Relaxed structures from a DFT study of Bi on Ti's site in TiO2 (I41/amd)

They can include metastable forms and reference structures, such as a clean host or a free molecule. Learned potentials proposed many of the starting structures, and made any amorphous part.

A periodic cell (BiO48Ti23, charge +1), relaxed in DD-RSH-CAM:
72
Lattice="0 0 9.58 -7.5551 7.5551 0 -9.4438 -1.8888 4.79" pbc="T T T"
Ti -3.845 2.843 1.181
Ti -7.547 6.544 1.216
O -5.68 2.834 1.625
O -9.446 6.605 1.626
O -3.813 2.838 3.19
O -7.563 2.852 3.152
O -11.336 6.622 3.164
O -7.553 6.627 3.157
Ti -9.459 2.927 3.509
Ti -5.659 -0.952 3.596
Ti -5.691 2.838 3.612
Ti -9.451 6.634 3.574
O -9.442 0.946 3.946
O -5.679 0.942 4.027
O -1.916 0.954 4.032
O -13.217 4.721 4.021
O -5.681 4.725 4.022
O -9.445 4.757 3.993
O -9.439 -1.034 5.5
O -9.453 2.922 5.498
O -5.653 -0.948 5.557
O -13.241 2.837 5.558
O -5.658 2.835 5.558
O -9.442 6.623 5.559
Bi -9.442 0.941 5.99
Ti -5.599 0.935 5.972
Ti -1.884 0.951 5.991
Ti -13.221 4.722 5.988
Ti -5.67 4.717 5.987
Ti -9.452 4.789 6.004
O -3.765 0.948 6.415
O -15.107 4.706 6.419
O -11.336 4.746 6.418
O -7.553 4.735 6.416
O -11.421 0.946 6.477
O -7.465 0.944 6.474
O -1.879 0.92 7.944
O -9.445 4.695 7.946
O -9.441 0.942 8.032
O -5.628 0.935 7.979
O -13.22 4.716 7.955
O -5.662 4.701 7.954
Ti -3.755 0.937 8.402
Ti -15.102 4.714 8.38
Ti -11.341 4.729 8.38
Ti -7.549 4.695 8.362
Ti -7.466 0.932 8.462
Ti -11.427 0.953 8.463
O -7.514 -0.953 8.822
O -11.362 2.84 8.822
O -7.522 2.823 8.82
O -3.755 2.835 8.819
O -11.308 6.606 8.811
O -7.549 6.573 8.782
O -3.795 0.943 10.349
O -7.561 4.71 10.349
O -7.545 0.938 10.374
O -11.353 0.95 10.378
O -15.106 4.714 10.353
O -11.347 4.73 10.352
Ti -7.518 -0.981 10.778
Ti -7.559 2.828 10.777
Ti -11.367 2.869 10.776
Ti -11.328 6.615 10.778
O -9.436 -0.96 11.181
O -5.659 -0.946 11.202
O -13.229 2.844 11.203
O -9.451 2.858 11.177
O -7.546 -0.984 12.733
O -11.341 2.862 12.733
Ti -9.432 -1.042 13.093
Ti -13.23 2.841 13.176

A periodic cell (BiO48Ti23, net moment 1 μB), relaxed in DD-RSH-CAM:
72
Lattice="0 0 9.58 -7.5551 7.5551 0 -9.4438 -1.8888 4.79" pbc="T T T"
Ti -3.845 2.844 1.215
Ti -7.545 6.541 1.181
O -5.686 2.834 1.64
O -9.444 6.603 1.612
O -7.574 2.863 3.149
O -7.547 6.652 3.142
O -3.85 2.835 3.238
O -11.339 6.641 3.161
Ti -9.454 2.897 3.498
Ti -5.658 -0.946 3.598
Ti -5.688 2.83 3.625
Ti -9.441 6.631 3.56
O -9.441 0.943 3.821
O -9.445 4.794 3.946
O -5.705 0.936 4.043
O -1.922 0.964 4.036
O -13.217 4.721 4.022
O -5.698 4.728 4.025
O -9.436 -1.096 5.433
O -9.458 2.984 5.433
O -9.446 6.631 5.545
O -5.647 -0.95 5.563
O -13.25 2.84 5.564
O -5.66 2.833 5.573
Bi -9.444 0.943 5.986
Ti -5.598 0.933 6.007
Ti -1.882 0.953 5.989
Ti -13.221 4.721 5.987
Ti -5.67 4.717 5.987
Ti -9.454 4.791 5.97
O -3.758 0.948 6.429
O -15.104 4.701 6.413
O -7.556 4.736 6.401
O -11.339 4.751 6.412
O -7.406 0.934 6.542
O -11.482 0.96 6.542
O -1.869 0.907 7.939
O -9.451 4.673 7.93
O -5.591 0.937 8.026
O -13.221 4.717 7.954
O -5.659 4.683 7.95
O -9.441 0.942 8.155
Ti -7.557 4.7 8.349
Ti -3.757 0.945 8.416
Ti -15.108 4.713 8.377
Ti -11.334 4.73 8.377
Ti -7.494 0.934 8.475
Ti -11.398 0.953 8.475
O -7.548 6.536 8.736
O -7.503 -0.961 8.828
O -11.375 2.848 8.828
O -7.515 2.813 8.826
O -3.732 2.84 8.835
O -11.292 6.603 8.815
O -7.558 4.702 10.335
O -7.528 0.933 10.406
O -3.792 0.945 10.364
O -11.367 0.956 10.406
O -15.1 4.709 10.352
O -11.351 4.735 10.351
Ti -7.518 -0.98 10.778
Ti -7.562 2.825 10.777
Ti -11.367 2.868 10.777
Ti -11.328 6.615 10.779
O -9.431 -0.973 11.15
O -9.456 2.869 11.148
O -5.654 -0.952 11.204
O -13.234 2.849 11.204
O -7.539 -0.996 12.728
O -11.349 2.875 12.727
Ti -9.434 -1.012 13.079
Ti -13.23 2.834 13.179

A periodic cell (BiO48Ti23, charge -1), relaxed in DD-RSH-CAM:
72
Lattice="0 0 9.58 -7.5551 7.5551 0 -9.4438 -1.8888 4.79" pbc="T T T"
Ti -7.542 6.537 1.142
Ti -3.849 2.848 1.252
O -9.441 6.6 1.596
O -5.693 2.835 1.652
O -7.584 2.871 3.145
O -7.539 6.675 3.125
O -11.34 6.662 3.157
O -3.886 2.827 3.287
Ti -9.454 2.854 3.484
Ti -9.428 6.629 3.545
Ti -5.654 -0.939 3.601
Ti -5.69 2.816 3.64
O -9.442 0.944 3.701
O -9.444 4.833 3.9
O -1.923 0.976 4.037
O -13.218 4.721 4.022
O -5.713 4.729 4.028
O -5.732 0.929 4.06
O -9.441 -1.147 5.369
O -9.471 3.035 5.369
O -9.45 6.639 5.533
O -5.633 -0.952 5.569
O -13.261 2.844 5.569
O -5.669 2.828 5.59
Ti -9.457 4.796 5.932
Bi -9.445 0.943 5.99
Ti -5.592 0.931 6.047
Ti -1.877 0.957 5.987
Ti -13.222 4.723 5.986
Ti -5.669 4.72 5.986
O -3.748 0.947 6.44
O -15.103 4.703 6.404
O -7.559 4.731 6.385
O -11.341 4.753 6.406
O -7.352 0.902 6.609
O -11.535 0.991 6.605
O -1.857 0.899 7.932
O -9.458 4.653 7.914
O -5.657 4.662 7.945
O -13.221 4.717 7.95
O -5.55 0.949 8.072
O -9.439 0.942 8.279
Ti -7.566 4.697 8.334
Ti -3.755 0.955 8.43
Ti -15.114 4.711 8.376
Ti -11.327 4.731 8.374
Ti -7.539 0.932 8.49
Ti -11.364 0.953 8.488
O -7.544 6.498 8.691
O -7.492 -0.97 8.836
O -7.513 2.803 8.83
O -11.384 2.857 8.834
O -11.278 6.602 8.819
O -3.705 2.849 8.853
O -7.552 4.694 10.323
O -7.507 0.927 10.44
O -3.78 0.949 10.38
O -11.386 0.962 10.437
O -15.093 4.704 10.351
O -11.358 4.74 10.35
Ti -7.522 -0.976 10.78
Ti -7.566 2.823 10.777
Ti -11.366 2.868 10.777
Ti -11.329 6.614 10.779
O -9.426 -0.992 11.116
O -9.461 2.886 11.116
O -5.649 -0.959 11.206
O -13.239 2.854 11.204
O -7.531 -1.003 12.725
O -11.356 2.886 12.722
Ti -9.434 -0.976 13.065
Ti -13.232 2.827 13.18
